Computed properties of K3NaTeSeO8 (P3m1)

K3NaTeSeO8 was modelled from K3NaS2O8 (P-3m1) by replacing S by Se, then replacing 50% of the Se by Te in an ordered pattern.

We optimised the atoms and lattice with plane-wave r2SCAN in our DFT code, keeping the symmetry. We then ran the hybrid HSE03 (VASP) on the result. For comparison we relaxed it with PBEsol (our DFT code).

Computing times, on virtual CPUs of a shared Intel Xeon (Granite Rapids) server
Method | k-points | One run
r2SCAN (our DFT code) | 5×5×3 | 2.1 min on 1 CPU
r2SCAN (VASP) | 5×5×3 | not given
PBEsol (our DFT code) | 5×5×3 | 57 s on 1 CPU
r2SCAN+rVV10 (our DFT code) | 5×5×3 | 50 s on 1 CPU
HSE03 (VASP) | 3×3×2 | not given
One run is the wall time to compute the 14-atom cell from scratch, at fixed geometry with those k-points, plus any analysis of its bands, orbitals and charges, which differs between methods.

A machine-learned potential finds that this structure, once disturbed, distorts and gains at least 5 meV per atom. Spin-orbit coupling is left out of the properties listed below, though the crystal holds Te.

The crystal is trigonal (P3m1). Its primitive cell in fractional coordinates:
a, b, c = 5.948, 5.948, 7.584 Å; α, β, γ = 90°, 90°, 120°
O 0.1836 0.3673 0.7968
O 0.6327 0.8164 0.7968
O 0.1836 0.8164 0.7968
O 0.8301 0.1699 0.1949
O 0.3398 0.1699 0.1949
O 0.8301 0.6602 0.1949
O 0.6667 0.3333 0.5232
O 0.3333 0.6667 0.5018
Na 0 0 0.9917
Te 0.6667 0.3333 0.2861
Se 0.3333 0.6667 0.7176
K 0.3333 0.6667 0.1551
K 0 0 0.503
K 0.6667 0.3333 0.8463

At 0 K, PBEsol finds it unstable, with imaginary vibration at the zone centre (down to 44i cm⁻¹).

Band gap (eV): r2SCAN gives 3.62, HSE03 gives 4.51, PBEsol gives 2.83
Formation energy (eV/atom): r2SCAN gives −1.518, PBEsol gives −1.421
Volume per atom (Å³): r2SCAN gives 16.60, PBEsol gives 16.72
Harmonic-mean electron mass (m_e): r2SCAN gives 0.663, PBEsol gives 0.631
Long-wavelength refractive index: PBEsol gives 1.63

In r2SCAN the gap is direct; the valence edge is mainly O p.